Relaxed structures from a DFT study of interstitial Mo in GeAsSe (Pnna)

They can include metastable forms and reference structures, such as a clean host or a free molecule. Learned potentials proposed many of the starting structures, and made any amorphous part.

A periodic cell (As16Ge16MoSe16, charge +4, net moment 2 μB), relaxed in r2SCAN+rVV10 with forces of up to 0.16 eV/Å left:
49
Lattice="10.1717 0 0 0 10.1885 0 0 0 11.9088" pbc="T T T"
Mo 3.869 0.026 0.236
Se 7.169 1.514 1.306
Se 0.451 8.591 1.29
Se 2.24 1.526 1.394
Se 5.385 8.586 1.376
As 9.776 4.161 1.532
As 8.066 5.919 1.49
As 4.697 4.188 1.608
As 2.943 5.893 1.564
Ge 6.365 0.013 2.932
Ge 8.608 2.527 2.937
Ge 9.177 7.586 2.915
Ge 1.23 10.097 2.924
Ge 6.399 5.101 3.139
Ge 3.882 7.533 3.132
Ge 3.717 2.574 3.169
Ge 1.242 5.033 3.156
As 9.714 0.89 4.407
As 8.063 9.224 4.398
As 2.895 9.28 4.534
As 4.704 0.829 4.561
Se 2.088 3.399 4.648
Se 7.277 3.514 4.638
Se 0.351 6.636 4.633
Se 5.52 6.732 4.621
Se 4.66 3.476 7.292
Se 9.817 3.537 7.284
Se 7.998 6.676 7.261
Se 2.941 6.763 7.312
As 2.039 0.934 7.411
As 5.614 9.322 7.369
As 7.356 0.905 7.455
As 0.292 9.35 7.468
Ge 6.345 2.71 8.731
Ge 3.835 0.019 8.786
Ge 3.8 5.117 8.792
Ge 8.903 5.119 8.771
Ge 1.295 7.568 8.765
Ge 6.609 7.671 8.911
Ge 1.026 2.574 8.969
Ge 8.899 0.039 9.175
As 5.47 6.025 10.34
As 2.112 4.282 10.385
As 7.189 4.283 10.402
As 0.379 6.019 10.411
Se 4.574 1.625 10.46
Se 3.103 8.614 10.475
Se 7.949 8.641 10.62
Se 9.817 1.619 10.656

A periodic cell (As16Ge16MoSe16, charge +2, net moment 2 μB), relaxed in r2SCAN+rVV10 with forces of up to 0.16 eV/Å left:
49
Lattice="10.1717 0 0 0 10.1885 0 0 0 11.9088" pbc="T T T"
Se 7.465 1.441 1.051
Se 5.236 8.813 1.121
Mo 4.827 1.294 1.304
Se 0.491 8.502 1.298
Se 2.183 1.615 1.372
As 9.825 4.176 1.528
As 2.951 5.856 1.5
As 8.092 5.909 1.457
As 4.705 4.114 1.662
Ge 6.46 10.118 2.74
Ge 1.273 10.121 2.84
Ge 8.667 2.501 2.899
Ge 3.967 7.64 2.905
Ge 9.169 7.581 2.912
Ge 6.444 5.079 3.102
Ge 1.249 5.091 3.185
Ge 3.546 2.58 3.25
As 4.699 0.765 4.435
As 9.762 0.863 4.379
As 2.888 9.225 4.441
As 8.052 9.246 4.36
Se 5.525 6.764 4.478
Se 7.247 3.42 4.566
Se 0.312 6.66 4.668
Se 2.082 3.553 4.788
Se 2.931 6.671 7.214
Se 9.707 3.456 7.296
Se 7.869 6.652 7.255
Se 4.756 3.445 7.375
As 0.384 9.353 7.442
As 2.16 0.908 7.504
As 7.266 0.926 7.616
As 5.504 9.38 7.558
Ge 8.837 5.105 8.747
Ge 3.796 5.114 8.759
Ge 1.484 7.657 8.824
Ge 1.036 2.576 8.928
Ge 6.559 7.669 8.963
Ge 3.783 0.002 9.128
Ge 6.192 2.586 9.067
Ge 8.96 10.179 9.15
As 2.073 4.298 10.337
As 0.355 6.039 10.271
As 5.418 6.021 10.381
As 7.194 4.327 10.454
Se 9.905 1.566 10.636
Se 4.479 1.771 10.649
Se 2.869 8.569 10.553
Se 8.037 8.57 10.605

A periodic cell (As16Ge16MoSe16, charge +2, net moment 4 μB), relaxed in r2SCAN+rVV10 with forces of up to 0.18 eV/Å left:
49
Lattice="10.1717 0 0 0 10.1885 0 0 0 11.9088" pbc="T T T"
Mo 4.743 1.509 1.068
Se 7.354 1.359 1.347
Se 0.449 8.564 1.285
Se 5.219 8.938 1.273
Se 2.156 1.69 1.455
As 2.957 5.859 1.456
As 8.121 5.904 1.465
As 9.823 4.128 1.562
As 4.723 4.156 1.666
Ge 3.927 7.644 2.895
Ge 9.199 7.58 2.925
Ge 1.279 10.133 2.851
Ge 8.662 2.546 3.048
Ge 6.371 10.1 3.034
Ge 6.465 5.118 3.122
Ge 1.3 5.058 3.165
Ge 3.669 2.518 3.299
As 9.772 0.838 4.43
Se 5.485 6.779 4.484
As 2.853 9.187 4.483
As 8.111 9.167 4.48
Se 0.38 6.641 4.643
As 4.654 0.723 4.697
Se 7.235 3.509 4.663
Se 2.213 3.604 4.791
Se 4.774 3.57 7.201
Se 7.931 6.644 7.242
Se 2.918 6.706 7.232
Se 9.754 3.477 7.259
As 2.079 0.885 7.441
As 7.271 0.877 7.492
As 0.349 9.294 7.457
As 5.528 9.295 7.455
Ge 3.81 5.109 8.719
Ge 8.872 5.091 8.741
Ge 6.192 2.611 8.845
Ge 1.023 2.552 8.923
Ge 1.475 7.642 8.872
Ge 6.569 7.626 8.934
Ge 3.769 10.14 8.959
Ge 8.907 10.177 9.12
As 2.107 4.261 10.317
As 0.373 5.994 10.307
Se 4.526 1.734 10.377
As 7.192 4.25 10.374
As 5.437 5.973 10.36
Se 2.886 8.629 10.531
Se 9.827 1.574 10.613
Se 7.979 8.594 10.598

A periodic cell (As16Ge16MoSe16), relaxed in r2SCAN+rVV10 with forces of up to 0.12 eV/Å left:
49
Lattice="10.1717 0 0 0 10.1885 0 0 0 11.9088" pbc="T T T"
Se 7.468 1.5 1.091
Se 5.219 8.861 1.107
As 4.917 4.074 1.251
Se 0.378 8.499 1.313
Se 2.083 1.536 1.414
As 3.037 5.756 1.433
Mo 4.782 1.412 1.464
As 8.173 5.85 1.474
As 9.9 4.114 1.552
Ge 6.415 10.174 2.722
Ge 3.999 7.577 2.794
Ge 8.699 2.478 2.928
Ge 1.235 10.058 2.862
Ge 6.401 4.998 2.959
Ge 9.134 7.539 2.953
Ge 1.335 5.116 3.115
Ge 3.586 2.518 3.202
As 4.602 0.636 4.428
As 9.744 0.81 4.409
Se 5.568 6.718 4.377
As 2.852 9.06 4.383
As 7.984 9.228 4.359
Se 7.234 3.431 4.536
Se 2.315 3.671 4.746
Se 0.339 6.609 4.661
Se 7.864 6.71 7.243
Se 9.724 3.52 7.254
Se 2.958 6.673 7.267
Se 4.76 3.476 7.444
As 2.156 0.915 7.53
As 0.387 9.356 7.454
As 7.212 0.978 7.64
As 5.46 9.421 7.596
Ge 8.824 5.141 8.727
Ge 3.799 5.128 8.847
Ge 1.013 2.61 8.905
Ge 1.493 7.678 8.859
Ge 6.531 7.694 8.967
Ge 8.93 0.013 9.129
Ge 3.767 0.068 9.213
Ge 6.154 2.595 9.172
As 0.341 6.052 10.276
As 2.042 4.295 10.377
As 5.438 6.052 10.45
As 7.226 4.368 10.475
Se 9.857 1.61 10.6
Se 2.838 8.603 10.603
Se 8.02 8.606 10.6
Se 4.482 1.793 10.796

A periodic cell (As16Ge16MoSe16, net moment 2 μB), relaxed in r2SCAN+rVV10 with forces of up to 0.12 eV/Å left:
49
Lattice="10.1717 0 0 0 10.1885 0 0 0 11.9088" pbc="T T T"
Se 7.346 1.786 0.915
As 4.809 4.206 1.235
Se 0.393 8.558 1.24
Mo 4.864 1.561 1.421
As 8.174 5.826 1.368
As 2.975 5.858 1.43
Se 5.226 9 1.367
Se 2.176 1.573 1.512
As 9.923 4.099 1.485
Ge 8.652 2.461 2.79
Ge 9.057 7.602 2.815
Ge 6.399 5.007 2.888
Ge 3.959 7.601 2.888
Ge 1.24 10.045 2.867
Ge 1.325 5.075 3.097
Ge 6.013 0.213 3.242
Ge 3.704 2.252 3.497
As 9.701 0.857 4.33
As 7.954 9.273 4.328
Se 5.554 6.656 4.383
Se 7.256 3.439 4.46
As 2.642 8.893 4.524
Se 0.217 6.606 4.551
Se 2.334 3.701 4.754
As 4.33 0.424 5.074
Se 9.802 3.522 7.207
Se 4.814 3.545 7.339
Se 3.028 6.692 7.274
Se 7.935 6.755 7.261
As 2.129 0.905 7.469
As 0.39 9.324 7.457
As 5.526 9.308 7.539
As 7.251 0.895 7.577
Ge 8.884 5.132 8.676
Ge 3.871 5.122 8.839
Ge 1.045 2.591 8.886
Ge 1.532 7.66 8.858
Ge 6.208 2.587 9.011
Ge 6.588 7.663 9.041
Ge 3.792 0.01 9.065
Ge 8.945 10.177 9.137
As 2.089 4.277 10.337
As 0.38 6.031 10.264
As 7.326 4.263 10.401
As 5.532 5.95 10.481
Se 9.858 1.632 10.571
Se 4.544 1.725 10.579
Se 2.895 8.629 10.565
Se 8.08 8.607 10.663

A periodic cell (As16Ge16MoSe16, charge -2), relaxed in r2SCAN+rVV10:
49
Lattice="10.1717 0 0 0 10.1885 0 0 0 11.9088" pbc="T T T"
As 4.606 4.83 0.863
Se 2.094 1.517 0.968
As 2.784 6.468 0.976
Mo 2.368 3.956 1.278
Se 0.327 8.643 1.342
Se 5.531 8.644 1.365
Se 7.219 1.657 1.533
As 9.748 4.127 1.632
As 8.002 5.809 1.643
Ge 1.323 0.103 2.787
Ge 3.91 7.657 2.831
Ge 9.174 7.517 2.993
Ge 6.336 10.181 2.962
Ge 6.041 4.71 3.106
Ge 8.705 2.539 3.183
Ge 3.801 3.041 3.31
Ge 1.393 4.728 3.419
As 8.066 9.199 4.435
As 2.932 9.299 4.373
As 9.813 0.793 4.485
As 4.62 0.889 4.46
Se 5.184 6.505 4.493
Se 0.516 6.589 4.612
Se 7.419 3.608 4.833
Se 2.083 3.192 5.096
Se 8.063 6.658 7.128
As 5.536 9.43 7.252
As 7.314 0.953 7.396
Se 4.664 3.461 7.377
Se 9.84 3.494 7.396
Se 2.839 6.502 7.363
As 0.492 9.29 7.521
As 2.148 0.94 7.559
Ge 6.497 7.626 8.684
Ge 8.893 5.17 8.762
Ge 6.232 2.554 8.936
Ge 3.791 5.016 8.938
Ge 3.921 0.003 8.988
Ge 1.558 7.651 9.006
Ge 8.879 10.141 9.025
Ge 1.01 2.504 9.101
As 7.265 4.268 10.371
As 5.516 5.987 10.393
As 0.317 6.07 10.43
Se 7.931 8.518 10.425
Se 3.148 8.558 10.535
Se 4.867 1.503 10.569
Se 9.687 1.487 10.637
As 2.016 4.255 10.562

A periodic cell (As16Ge16MoSe16, charge -2, net moment 2 μB), relaxed in r2SCAN+rVV10 with forces of up to 0.14 eV/Å left:
49
Lattice="10.1717 0 0 0 10.1885 0 0 0 11.9088" pbc="T T T"
As 4.621 4.812 0.805
As 2.826 6.465 1.007
Se 2.278 1.383 1.084
Mo 2.338 3.938 1.286
Se 0.217 8.66 1.318
Se 5.588 8.6 1.377
Se 7.183 1.645 1.542
As 9.735 4.09 1.705
As 7.976 5.761 1.675
Ge 1.255 0.059 2.763
Ge 3.954 7.634 2.827
Ge 9.105 7.537 2.996
Ge 6.315 10.173 2.976
Ge 6.004 4.688 3.119
Ge 8.654 2.524 3.202
Ge 3.84 2.981 3.239
Ge 1.357 4.818 3.381
As 2.914 9.28 4.331
As 9.811 0.813 4.498
As 4.602 0.88 4.479
Se 5.123 6.453 4.526
As 8.048 9.233 4.456
Se 0.492 6.647 4.599
Se 7.398 3.619 4.86
Se 2.055 3.196 4.985
Se 8.086 6.683 7.102
As 5.557 9.435 7.26
As 7.328 0.962 7.395
Se 4.649 3.475 7.375
Se 9.884 3.525 7.391
Se 2.857 6.537 7.363
As 0.525 9.325 7.522
As 2.192 0.977 7.564
Ge 8.898 5.195 8.737
Ge 6.496 7.608 8.678
Ge 6.23 2.56 8.917
Ge 3.794 5.037 8.939
Ge 3.946 0.004 9.004
Ge 1.567 7.676 9.009
Ge 8.897 10.156 9.024
Ge 1.01 2.51 9.107
As 7.282 4.262 10.338
As 5.514 5.954 10.436
As 0.3 6.105 10.419
Se 7.949 8.525 10.411
As 1.992 4.291 10.523
Se 4.905 1.505 10.579
Se 3.159 8.554 10.551
Se 9.708 1.489 10.654

A periodic cell (As16Ge16MoSe16, charge -4), relaxed in r2SCAN+rVV10 with forces of up to 0.21 eV/Å left:
49
Lattice="10.1717 0 0 0 10.1885 0 0 0 11.9088" pbc="T T T"
Se 2.304 1.476 1.121
Se 0.191 8.684 1.103
Se 5.278 8.815 1.086
Se 7.256 1.762 1.171
As 9.825 4.315 1.442
As 8.009 5.949 1.402
As 4.586 4.247 1.492
As 2.979 6.072 1.515
Ge 6.227 0.235 2.71
Ge 1.349 10.052 2.72
Ge 8.742 2.58 2.813
Ge 8.989 7.754 2.776
Ge 4.051 7.757 2.93
Ge 3.572 2.532 2.975
Ge 6.336 5.077 3.021
Mo 3.799 0.051 3.097
Ge 1.269 5.25 3.059
As 9.797 0.882 4.228
As 7.944 9.449 4.229
Se 2.022 3.568 4.508
Se 7.367 3.552 4.518
Se 5.557 6.731 4.503
Se 0.246 6.84 4.486
As 4.669 0.765 5.35
As 3.022 9.175 5.345
As 2.05 0.625 6.932
As 5.698 9.295 7.201
Se 4.727 3.571 7.337
Se 2.97 6.532 7.328
Se 7.868 6.536 7.374
As 7.403 0.868 7.534
Se 9.969 3.45 7.456
As 0.218 9.185 7.488
Ge 3.815 10.161 8.679
Ge 8.912 5.021 8.833
Ge 1.473 7.605 8.839
Ge 6.188 2.51 8.886
Ge 3.809 5.032 8.983
Ge 6.47 7.635 9.046
Ge 1.294 2.371 9.105
Ge 8.944 10.156 9.241
Se 4.679 1.468 10.376
As 7.264 4.088 10.432
As 0.371 6.047 10.37
Se 2.936 8.688 10.362
As 2.049 4.293 10.537
As 5.552 5.838 10.536
Se 9.774 1.595 10.724
Se 8.053 8.504 10.683

A periodic cell (As16Ge16MoSe16, charge +6), relaxed in r2SCAN+rVV10 with forces of up to 0.22 eV/Å left:
49
Lattice="10.1717 0 0 0 10.1885 0 0 0 11.9088" pbc="T T T"
Mo 3.843 10.165 0.145
Se 7.209 1.552 1.301
Se 0.422 8.533 1.278
Se 2.321 1.418 1.363
As 8.054 5.853 1.446
Se 5.287 8.649 1.364
As 9.803 4.148 1.504
As 4.665 4.178 1.614
As 2.945 5.91 1.622
Ge 6.36 0.083 2.919
Ge 8.651 2.524 2.94
Ge 9.112 7.554 2.882
Ge 1.207 10.013 2.92
Ge 6.401 5.067 3.128
Ge 3.738 2.61 3.245
Ge 1.209 5.037 3.166
Ge 3.862 7.493 3.251
As 9.71 0.842 4.399
As 8.023 9.208 4.365
As 4.714 0.836 4.582
Se 2.016 3.349 4.631
Se 7.295 3.493 4.633
Se 0.284 6.635 4.619
Se 5.601 6.744 4.623
As 2.87 9.284 4.568
Se 4.6 3.48 7.198
Se 2.87 6.76 7.165
Se 8.19 6.711 7.325
As 7.407 0.897 7.439
Se 9.773 3.503 7.365
As 5.626 9.326 7.423
As 2.134 1.001 7.532
As 0.298 9.499 7.45
Ge 1.015 7.391 8.414
Ge 6.444 2.883 8.462
Ge 3.775 5.167 8.681
Ge 8.902 5.08 8.902
Ge 6.713 7.706 8.916
Ge 3.866 10.165 8.897
Ge 1.028 2.605 9.052
Ge 8.92 0.09 9.243
As 5.428 6.092 10.235
As 2.179 4.328 10.367
As 7.064 4.285 10.393
As 0.448 6.053 10.409
Se 4.983 1.4 10.645
Se 2.778 8.713 10.597
Se 9.827 1.659 10.746
Se 7.98 8.667 10.676

A periodic cell (As16Ge16MoSe16, charge -3, net moment 1 μB), relaxed in r2SCAN+rVV10 with forces of up to 0.15 eV/Å left:
49
Lattice="10.1717 0 0 0 10.1885 0 0 0 11.9088" pbc="T T T"
As 4.638 4.871 0.822
Se 2.079 1.48 1.009
As 2.823 6.514 0.971
Mo 2.37 4.008 1.258
Se 5.576 8.631 1.395
Se 0.239 8.691 1.356
Se 7.215 1.638 1.551
As 9.736 4.114 1.697
As 7.988 5.791 1.692
Ge 1.295 0.113 2.792
Ge 3.942 7.642 2.835
Ge 6.324 0 2.995
Ge 9.127 7.544 3.009
Ge 6.016 4.682 3.12
Ge 8.685 2.53 3.208
Ge 3.765 3.034 3.221
Ge 1.385 4.786 3.376
As 2.949 9.301 4.356
As 9.807 0.8 4.516
As 4.599 0.932 4.46
Se 5.152 6.474 4.527
As 8.042 9.217 4.481
Se 0.524 6.634 4.593
Se 7.419 3.619 4.864
Se 2.059 3.211 5.045
Se 8.11 6.671 7.1
As 5.559 9.449 7.202
As 7.329 0.969 7.381
Se 4.663 3.482 7.383
Se 9.847 3.49 7.4
Se 2.854 6.488 7.386
As 2.151 0.933 7.536
As 0.512 9.264 7.51
Ge 6.449 7.58 8.631
Ge 8.9 5.182 8.75
Ge 6.237 2.552 8.919
Ge 3.943 10.184 8.948
Ge 3.792 5.004 8.983
Ge 1.571 7.645 9.022
Ge 8.883 10.129 8.998
Ge 1.029 2.494 9.093
As 7.293 4.242 10.356
As 0.32 6.063 10.435
Se 7.896 8.516 10.377
As 5.514 5.921 10.476
Se 3.189 8.548 10.525
Se 9.736 1.427 10.63
Se 4.872 1.5 10.551
As 2.014 4.246 10.59

A periodic cell (As16Ge16MoSe16, charge -1, net moment 1 μB), relaxed in r2SCAN+rVV10 with forces of up to 0.12 eV/Å left:
49
Lattice="10.1717 0 0 0 10.1885 0 0 0 11.9088" pbc="T T T"
Se 7.328 1.923 0.909
As 4.831 4.212 1.139
Se 0.355 8.586 1.262
Se 5.227 8.983 1.299
Mo 4.886 1.542 1.385
As 8.182 5.797 1.393
As 2.989 5.858 1.422
Se 2.158 1.567 1.529
As 9.928 4.074 1.522
Ge 8.645 2.439 2.827
Ge 9.039 7.589 2.833
Ge 6.369 4.985 2.869
Ge 3.977 7.617 2.854
Ge 1.232 10.052 2.898
Ge 1.353 5.072 3.091
Ge 5.96 0.229 3.23
Ge 3.75 2.217 3.456
As 7.898 9.252 4.323
As 9.679 0.826 4.371
Se 5.556 6.657 4.366
Se 7.232 3.442 4.477
Se 0.232 6.597 4.549
As 2.651 8.877 4.517
Se 2.406 3.71 4.726
As 4.32 0.424 5.096
Se 9.819 3.545 7.191
Se 7.967 6.804 7.243
Se 3.023 6.665 7.288
Se 4.796 3.518 7.388
As 2.123 0.901 7.451
As 0.39 9.314 7.451
As 5.516 9.322 7.526
As 7.246 0.912 7.582
Ge 8.888 5.155 8.652
Ge 1.044 2.59 8.874
Ge 3.865 5.114 8.874
Ge 1.534 7.656 8.866
Ge 6.574 7.669 9.022
Ge 3.795 0.043 9.069
Ge 6.209 2.574 9.06
Ge 8.94 10.17 9.126
As 0.38 6.021 10.268
As 2.08 4.258 10.359
As 7.351 4.285 10.387
As 5.544 5.95 10.498
Se 9.844 1.636 10.554
Se 2.913 8.625 10.555
Se 4.585 1.701 10.669
Se 8.062 8.618 10.659

A periodic cell (As16Ge16MoSe16, charge -1, net moment 3 μB), relaxed in r2SCAN+rVV10 with forces of up to 0.11 eV/Å left:
49
Lattice="10.1717 0 0 0 10.1885 0 0 0 11.9088" pbc="T T T"
Se 7.261 2.006 0.838
As 4.761 4.238 1.18
Mo 4.8 1.613 1.317
Se 0.365 8.561 1.286
As 8.214 5.795 1.398
As 2.935 5.89 1.415
Se 5.241 9.077 1.371
As 9.929 4.039 1.543
Se 2.122 1.583 1.552
Ge 8.585 2.402 2.812
Ge 6.375 5 2.845
Ge 3.964 7.641 2.845
Ge 9.073 7.558 2.878
Ge 1.222 10.043 2.92
Ge 1.357 5.044 3.112
Ge 6.121 0.318 3.236
Ge 3.756 2.253 3.484
Se 5.557 6.667 4.335
As 9.643 0.786 4.375
As 7.96 9.151 4.41
Se 7.215 3.473 4.464
As 2.687 8.91 4.532
Se 0.266 6.567 4.573
Se 2.409 3.719 4.763
As 4.366 0.413 5.052
Se 9.824 3.541 7.187
Se 4.846 3.571 7.332
Se 3.044 6.682 7.307
Se 7.967 6.788 7.252
As 2.106 0.885 7.46
As 0.386 9.289 7.459
As 5.527 9.296 7.505
As 7.252 0.873 7.558
Ge 8.884 5.139 8.662
Ge 1.036 2.576 8.873
Ge 3.881 5.1 8.868
Ge 1.54 7.652 8.885
Ge 3.79 0.003 9.034
Ge 6.222 2.574 9.002
Ge 6.573 7.65 9.037
Ge 8.936 10.154 9.13
As 2.088 4.24 10.345
As 0.39 6.008 10.269
As 7.354 4.242 10.408
Se 4.489 1.763 10.531
As 5.547 5.921 10.515
Se 9.831 1.631 10.553
Se 2.914 8.639 10.573
Se 8.059 8.613 10.673

A periodic cell (As16Ge16MoSe16, charge +1, net moment 1 μB), relaxed in r2SCAN+rVV10 with forces of up to 0.13 eV/Å left:
49
Lattice="10.1717 0 0 0 10.1885 0 0 0 11.9088" pbc="T T T"
Se 7.489 1.45 1.124
Se 5.216 8.894 1.108
As 4.858 4.119 1.304
Se 0.397 8.509 1.305
Mo 4.785 1.392 1.441
Se 2.142 1.533 1.413
As 2.99 5.785 1.427
As 9.897 4.089 1.546
As 8.184 5.838 1.45
Ge 6.448 10.131 2.741
Ge 3.99 7.582 2.798
Ge 9.149 7.532 2.939
Ge 1.235 10.06 2.869
Ge 8.694 2.482 2.956
Ge 6.421 5.005 2.956
Ge 1.319 5.1 3.13
Ge 3.581 2.522 3.223
As 4.63 0.642 4.439
As 9.738 0.802 4.423
Se 5.556 6.706 4.365
As 2.865 9.075 4.39
As 8.009 9.199 4.379
Se 7.215 3.434 4.543
Se 0.344 6.616 4.66
Se 2.293 3.658 4.762
Se 7.854 6.691 7.247
Se 9.717 3.515 7.261
Se 2.957 6.691 7.266
Se 4.758 3.489 7.419
As 2.151 0.93 7.529
As 0.388 9.364 7.466
As 7.221 0.964 7.63
As 5.466 9.414 7.595
Ge 8.825 5.139 8.734
Ge 3.796 5.134 8.83
Ge 1.009 2.615 8.913
Ge 1.486 7.68 8.861
Ge 6.54 7.691 8.97
Ge 8.931 0.014 9.139
Ge 6.17 2.61 9.124
Ge 3.76 0.053 9.19
As 0.333 6.06 10.283
As 2.04 4.31 10.366
As 5.431 6.055 10.434
As 7.213 4.362 10.473
Se 9.857 1.613 10.61
Se 2.834 8.614 10.604
Se 8.024 8.599 10.604
Se 4.464 1.815 10.715

A periodic cell (As16Ge16MoSe16, charge +1, net moment 3 μB), relaxed in r2SCAN+rVV10 with forces of up to 0.18 eV/Å left:
49
Lattice="10.1717 0 0 0 10.1885 0 0 0 11.9088" pbc="T T T"
As 4.854 4.299 1.206
Mo 4.697 1.709 1.283
Se 0.372 8.579 1.281
Se 5.172 8.979 1.267
Se 7.309 1.413 1.358
Se 2.092 1.636 1.421
As 2.948 5.859 1.393
As 8.171 5.858 1.465
As 9.86 4.077 1.568
Ge 3.937 7.603 2.842
Ge 1.273 10.106 2.844
Ge 9.18 7.551 2.932
Ge 6.386 5.049 2.973
Ge 6.294 10.124 3.035
Ge 8.663 2.528 3.062
Ge 1.365 5.038 3.11
Ge 3.715 2.367 3.416
As 9.752 0.794 4.424
Se 5.506 6.727 4.404
As 2.787 9.042 4.462
As 8.063 9.153 4.46
Se 7.171 3.503 4.607
Se 0.409 6.6 4.612
As 4.579 0.539 4.82
Se 2.326 3.637 4.777
Se 9.75 3.501 7.238
Se 2.96 6.708 7.245
Se 7.948 6.693 7.239
Se 4.788 3.569 7.274
As 2.108 0.904 7.46
As 7.247 0.912 7.536
As 0.373 9.315 7.456
As 5.524 9.317 7.498
Ge 8.865 5.112 8.726
Ge 3.83 5.131 8.773
Ge 1.018 2.582 8.902
Ge 6.183 2.617 8.946
Ge 1.49 7.651 8.864
Ge 6.585 7.653 8.959
Ge 3.777 10.178 9.026
Ge 8.917 10.186 9.117
As 2.097 4.272 10.329
As 0.37 6.008 10.292
As 7.239 4.281 10.41
As 5.473 6 10.4
Se 4.521 1.747 10.491
Se 2.868 8.637 10.549
Se 9.82 1.605 10.592
Se 8.035 8.601 10.613

A periodic cell (As16Ge16MoSe16, charge +3, net moment 1 μB), relaxed in r2SCAN+rVV10 with forces of up to 0.14 eV/Å left:
49
Lattice="10.1717 0 0 0 10.1885 0 0 0 11.9088" pbc="T T T"
Mo 3.917 0.024 0.272
Se 7.124 1.491 1.324
Se 0.448 8.603 1.319
Se 2.278 1.533 1.376
Se 5.405 8.561 1.412
As 9.738 4.172 1.509
As 8.055 5.962 1.521
As 4.705 4.201 1.59
As 2.938 5.892 1.555
Ge 8.577 2.537 2.924
Ge 1.224 10.156 2.916
Ge 9.185 7.611 2.958
Ge 6.371 10.158 2.965
Ge 3.726 2.575 3.141
Ge 1.226 5.021 3.13
Ge 6.376 5.132 3.145
Ge 3.861 7.548 3.124
As 9.717 0.94 4.411
As 2.876 9.299 4.531
As 8.095 9.256 4.45
As 4.694 0.832 4.558
Se 2.09 3.4 4.624
Se 7.253 3.529 4.628
Se 0.368 6.614 4.64
Se 5.466 6.723 4.645
As 2.006 0.906 7.329
Se 4.684 3.49 7.315
Se 9.825 3.54 7.284
Se 8.006 6.66 7.264
Se 2.927 6.761 7.343
As 5.646 9.31 7.282
As 7.335 0.923 7.473
As 0.301 9.303 7.47
Ge 3.835 10.186 8.683
Ge 6.269 2.641 8.842
Ge 3.803 5.115 8.808
Ge 8.913 5.11 8.778
Ge 1.055 2.551 8.936
Ge 1.366 7.625 8.876
Ge 6.598 7.677 8.883
Ge 8.905 0.033 9.147
As 5.488 6.026 10.339
Se 4.499 1.586 10.408
As 2.118 4.254 10.389
As 7.2 4.274 10.41
As 0.392 6.003 10.422
Se 3.191 8.641 10.466
Se 9.841 1.602 10.63
Se 7.931 8.653 10.598

A periodic cell (As16Ge16MoSe16, charge +5, net moment 1 μB), relaxed in r2SCAN+rVV10 with forces of up to 0.19 eV/Å left:
49
Lattice="10.1717 0 0 0 10.1885 0 0 0 11.9088" pbc="T T T"
Mo 3.83 10.181 0.297
Se 7.228 1.55 1.328
Se 0.408 8.57 1.288
Se 5.419 8.59 1.331
Se 2.196 1.527 1.351
As 9.81 4.147 1.547
As 8.073 5.87 1.488
As 4.688 4.167 1.579
As 2.957 5.897 1.573
Ge 6.37 0.042 2.911
Ge 9.144 7.567 2.918
Ge 1.226 10.066 2.908
Ge 8.652 2.528 2.985
Ge 6.388 5.065 3.129
Ge 3.906 7.529 3.135
Ge 3.701 2.58 3.164
Ge 1.247 5.059 3.173
As 9.726 0.844 4.425
As 8.036 9.216 4.394
As 4.691 0.826 4.534
As 2.896 9.268 4.522
Se 2.081 3.399 4.643
Se 0.337 6.654 4.641
Se 5.558 6.737 4.602
Se 7.276 3.509 4.652
Se 8.007 6.669 7.246
Se 4.607 3.454 7.276
Se 9.801 3.531 7.305
Se 2.963 6.778 7.259
As 7.351 0.884 7.437
As 5.574 9.319 7.381
As 2.116 0.998 7.474
As 0.324 9.443 7.455
Ge 6.412 2.811 8.585
Ge 1.19 7.482 8.573
Ge 3.78 5.127 8.77
Ge 8.881 5.118 8.789
Ge 3.851 0.01 8.885
Ge 6.625 7.683 8.887
Ge 1.011 2.593 9.006
Ge 8.902 0.061 9.181
As 5.44 6.064 10.301
As 2.119 4.301 10.389
As 7.134 4.296 10.403
As 0.394 6.045 10.385
Se 7.991 8.614 10.599
Se 2.868 8.744 10.607
Se 4.888 1.387 10.652
Se 9.779 1.651 10.679

A periodic cell (As16Ge16MoSe16, charge +6), relaxed in r2SCAN+rVV10 with forces of up to 0.12 eV/Å left:
49
Lattice="10.1717 0 0 0 10.1885 0 0 0 11.9088" pbc="T T T"
Mo 0.862 5.757 0.339
Se 5.551 8.59 1.068
Se 7.186 1.667 1.236
Se 0.467 8.309 1.181
Se 2.074 1.509 1.32
As 8.299 5.757 1.273
As 4.756 3.98 1.385
As 3.096 5.84 1.601
As 10.014 3.978 1.68
Ge 6.377 10.134 2.659
Ge 4.249 7.652 2.796
Ge 1.437 9.935 2.764
Ge 3.618 2.393 2.931
Ge 9.113 7.447 2.881
Ge 8.69 2.204 3
Ge 6.469 4.843 2.952
Ge 1.442 5.05 3.355
As 7.996 9.136 4.267
As 9.869 0.57 4.351
As 4.784 0.795 4.364
Se 5.657 6.541 4.361
As 3.115 9.149 4.375
Se 7.527 3.501 4.582
Se 2.418 3.443 4.708
Se 0.288 6.588 4.661
Se 7.762 6.645 7.154
Se 2.667 6.542 7.296
Se 4.598 3.569 7.436
Se 10.028 3.744 7.439
As 0.458 9.6 7.413
As 7.176 1.008 7.626
As 5.445 9.419 7.609
As 2.211 1.141 7.662
Ge 8.584 5.094 8.679
Ge 1.483 7.911 8.809
Ge 3.802 5.231 8.883
Ge 6.522 7.658 8.896
Ge 8.937 0.106 9.082
Ge 6.013 2.606 9.102
Ge 3.791 0.08 9.243
Ge 0.964 2.598 9.215
As 9.98 6.634 10.137
As 7.116 4.317 10.471
As 5.429 6.124 10.479
Se 8.248 8.438 10.525
As 2.021 4.437 10.577
Se 2.885 8.564 10.604
Se 9.636 1.633 10.754
Se 4.549 1.712 10.775
